Computed properties of MgPdGa (P21/c)

This crystal was modelled from CaPdSi (P21/c) by replacing Si by Ga, then replacing Ca by Mg.

Method
Structure relaxed by r2SCAN in a DFT program. Relaxed separately: the hybrid HSE06, PBEsol and the hybrid HISS.

Computing times, on virtual CPUs of a shared AMD EPYC server
Method | k-points | One run
r2SCAN | 6×6×5 | 2.2 min on 1 CPU
PBEsol | 6×6×5 | 97 s on 1 CPU
r2SCAN+SOC | 6×6×5 | 2.4 min on 4 CPUs
HSE06 | 6×6×5 | 1.7 min on 8 CPUs
HISS | 6×6×5 | 2.3 min on 8 CPUs
One run is the wall time to compute the 12-atom cell from scratch, at fixed geometry with those k-points, plus any analysis of its bands, orbitals and charges, which differs between methods.

HSE06 tends to make a metal's bands too wide and its moments too large, so a GGA is often nearer to measurement. HISS tends to make a metal's bands too wide and its moments too large, so a GGA is often nearer to measurement. HISS is a doubly range-separated hybrid on PBE, with exact exchange only at middle range. The density of states is a broadened average over interpolated bands, and can be 20% or more from the value at the Fermi level itself.

Properties
Property | r2SCAN | HSE06 | PBEsol | HISS
Formation energy (eV/atom) | −0.518 | −0.614 | −0.516 | n/a
Volume per atom (Å³) | 17.21 | 17.37 | 17.00 | 17.29
Bulk modulus (GPa) | n/a | n/a | 84 | n/a
Density of states within 0.4 eV of E_F (states/eV per atom) | 0.27 | 0.22 | 0.29 | 0.21
Highest phonon at Γ (cm⁻¹) | n/a | n/a | 260 | n/a

It has no band gap in r2SCAN. It has none in HSE06 or HISS either. The machine-learned potential SevenNet-0 has no result, as it relaxes the crystal to another structure.

Stability
At 0 K, PBEsol finds no imaginary vibration at the zone centre.

Structure
{"space_group": "P21/c (No. 14)", "abc_angstrom": [5.57, 5.433, 7.422], "angles": [90, 113.14, 90], "sites": [["Ga", "4e", 0.185, 0.1382, 0.0165], ["Mg", "4e", 0.7752, 0.3699, 0.1105], ["Pd", "4e", 0.3948, 0.4244, 0.2833]]}